Relaxed structures: Sc5AlN6

In Sc5AlN6, every Al atom was replaced by B, Ga, Y or In. Each began in the structure of Sc5AlN6, and the atoms and the lattice relaxed within its symmetry.

Sc5AlN6 (P2/m), relaxed in optPBE-vdW (VASP):
{"group": "P2/m", "cell": {"a": 5.473, "b": 3.153, "c": 7.721, "beta": 90.31}, "sites": [["Al", "1f", 0, 0.5, 0.5], ["N", "1b", 0, 0.5, 0], ["N", "1d", 0.5, 0, 0], ["N", "2m", 0.156, 0, 0.6557], ["N", "2n", 0.3282, 0.5, 0.3372], ["Sc", "1g", 0.5, 0, 0.5], ["Sc", "2m", 0.1663, 0, 0.1704], ["Sc", "2n", 0.3308, 0.5, 0.8298]]}

Sc5AlN6 (P2/m), relaxed in r2SCAN0 (our DFT code):
{"group": "P2/m", "cell": {"a": 5.419, "b": 3.123, "c": 7.646, "beta": 90.23}, "sites": [["Al", "1f", 0, 0.5, 0.5], ["N", "1b", 0, 0.5, 0], ["N", "1d", 0.5, 0, 0], ["N", "2m", 0.1567, 0, 0.6562], ["N", "2n", 0.3276, 0.5, 0.3375], ["Sc", "1g", 0.5, 0, 0.5], ["Sc", "2m", 0.1656, 0, 0.1711], ["Sc", "2n", 0.3308, 0.5, 0.8301]]}

Sc5AlN6 (P2/m), relaxed in HSE06 (our DFT code):
{"group": "P2/m", "cell": {"a": 5.426, "b": 3.127, "c": 7.655, "beta": 90.26}, "sites": [["Al", "1f", 0, 0.5, 0.5], ["N", "1b", 0, 0.5, 0], ["N", "1d", 0.5, 0, 0], ["N", "2m", 0.1567, 0, 0.6563], ["N", "2n", 0.3281, 0.5, 0.3373], ["Sc", "1g", 0.5, 0, 0.5], ["Sc", "2m", 0.1658, 0, 0.1709], ["Sc", "2n", 0.3307, 0.5, 0.8301]]}

Sc5BN6 (P2/m), unstable to distortion according to a learned potential, relaxed in PBEsol (our DFT code):
{"group": "P2/m", "cell": {"a": 5.485, "b": 3.006, "c": 7.605, "beta": 93.28}, "sites": [["B", "1f", 0, 0.5, 0.5], ["N", "1b", 0, 0.5, 0], ["N", "1d", 0.5, 0, 0], ["N", "2m", 0.1297, 0, 0.6358], ["N", "2n", 0.3629, 0.5, 0.324], ["Sc", "1g", 0.5, 0, 0.5], ["Sc", "2m", 0.1761, 0, 0.1718], ["Sc", "2n", 0.3218, 0.5, 0.8277]]}

Sc5BN6 (P2/m), unstable to distortion according to a learned potential, relaxed in r2SCAN0 (our DFT code):
{"group": "P2/m", "cell": {"a": 5.516, "b": 3.009, "c": 7.633, "beta": 93.48}, "sites": [["B", "1f", 0, 0.5, 0.5], ["N", "1b", 0, 0.5, 0], ["N", "1d", 0.5, 0, 0], ["N", "2m", 0.1294, 0, 0.636], ["N", "2n", 0.3647, 0.5, 0.3232], ["Sc", "1g", 0.5, 0, 0.5], ["Sc", "2m", 0.1761, 0, 0.1727], ["Sc", "2n", 0.3227, 0.5, 0.8286]]}

Sc5BN6 (P2/m), unstable to distortion according to a learned potential, relaxed in HSE06 (our DFT code):
{"group": "P2/m", "cell": {"a": 5.523, "b": 3.01, "c": 7.642, "beta": 93.52}, "sites": [["B", "1f", 0, 0.5, 0.5], ["N", "1b", 0, 0.5, 0], ["N", "1d", 0.5, 0, 0], ["N", "2m", 0.1287, 0, 0.6355], ["N", "2n", 0.3648, 0.5, 0.3232], ["Sc", "1g", 0.5, 0, 0.5], ["Sc", "2m", 0.1761, 0, 0.1725], ["Sc", "2n", 0.3228, 0.5, 0.8286]]}

Sc5GaN6 (P2/m), relaxed in r2SCAN (our DFT code):
{"group": "P2/m", "cell": {"a": 5.476, "b": 3.15, "c": 7.706, "beta": 90.7}, "sites": [["Ga", "1f", 0, 0.5, 0.5], ["N", "1b", 0, 0.5, 0], ["N", "1d", 0.5, 0, 0], ["N", "2m", 0.1587, 0, 0.6597], ["N", "2n", 0.3379, 0.5, 0.3328], ["Sc", "1g", 0.5, 0, 0.5], ["Sc", "2m", 0.1677, 0, 0.1699], ["Sc", "2n", 0.3303, 0.5, 0.8311]]}

Sc5GaN6 (P2/m), relaxed in r2SCAN0 (our DFT code):
{"group": "P2/m", "cell": {"a": 5.453, "b": 3.139, "c": 7.677, "beta": 90.59}, "sites": [["Ga", "1f", 0, 0.5, 0.5], ["N", "1b", 0, 0.5, 0], ["N", "1d", 0.5, 0, 0], ["N", "2m", 0.1588, 0, 0.6596], ["N", "2n", 0.3364, 0.5, 0.3335], ["Sc", "1g", 0.5, 0, 0.5], ["Sc", "2m", 0.1672, 0, 0.1703], ["Sc", "2n", 0.3305, 0.5, 0.8313]]}

Sc5YN6 (P2/m), relaxed in r2SCAN (our DFT code):
{"group": "P2/m", "cell": {"a": 5.601, "b": 3.231, "c": 7.914, "beta": 90.02}, "sites": [["N", "1b", 0, 0.5, 0], ["N", "1d", 0.5, 0, 0], ["N", "2m", 0.1756, 0, 0.3243], ["N", "2n", 0.3412, 0.5, 0.6716], ["Sc", "1g", 0.5, 0, 0.5], ["Sc", "2m", 0.1692, 0, 0.839], ["Sc", "2n", 0.3357, 0.5, 0.1648], ["Y", "1f", 0, 0.5, 0.5]]}

Sc5YN6 (P2/m), relaxed in r2SCAN0 (our DFT code):
{"group": "P2/m", "cell": {"a": 5.585, "b": 3.221, "c": 7.892, "beta": 90.01}, "sites": [["N", "1b", 0, 0.5, 0], ["N", "1d", 0.5, 0, 0], ["N", "2m", 0.1756, 0, 0.3244], ["N", "2n", 0.3411, 0.5, 0.6715], ["Sc", "1g", 0.5, 0, 0.5], ["Sc", "2m", 0.1692, 0, 0.8389], ["Sc", "2n", 0.3357, 0.5, 0.1649], ["Y", "1f", 0, 0.5, 0.5]]}

Sc5YN6 (P2/m), relaxed in HSE06 (our DFT code):
{"group": "P2/m", "cell": {"a": 5.589, "b": 3.223, "c": 7.897, "beta": 90.02}, "sites": [["N", "1b", 0, 0.5, 0], ["N", "1d", 0.5, 0, 0], ["N", "2m", 0.1755, 0, 0.3245], ["N", "2n", 0.341, 0.5, 0.6715], ["Sc", "1g", 0.5, 0, 0.5], ["Sc", "2m", 0.1692, 0, 0.8389], ["Sc", "2n", 0.3357, 0.5, 0.1649], ["Y", "1f", 0, 0.5, 0.5]]}

Sc5InN6 (P2/m), relaxed in optPBE-vdW (VASP):
{"group": "P2/m", "cell": {"a": 5.583, "b": 3.228, "c": 7.885, "beta": 90.28}, "sites": [["In", "1f", 0, 0.5, 0.5], ["N", "1b", 0, 0.5, 0], ["N", "1d", 0.5, 0, 0], ["N", "2m", 0.1726, 0, 0.6743], ["N", "2n", 0.3437, 0.5, 0.3289], ["Sc", "1g", 0.5, 0, 0.5], ["Sc", "2m", 0.1681, 0, 0.1654], ["Sc", "2n", 0.3333, 0.5, 0.8343]]}

Sc5InN6 (P2/m), relaxed in r2SCAN0 (our DFT code):
{"group": "P2/m", "cell": {"a": 5.521, "b": 3.192, "c": 7.799, "beta": 90.21}, "sites": [["In", "1f", 0, 0.5, 0.5], ["N", "1b", 0, 0.5, 0], ["N", "1d", 0.5, 0, 0], ["N", "2m", 0.1711, 0, 0.6726], ["N", "2n", 0.3416, 0.5, 0.33], ["Sc", "1g", 0.5, 0, 0.5], ["Sc", "2m", 0.1675, 0, 0.1659], ["Sc", "2n", 0.3332, 0.5, 0.8339]]}
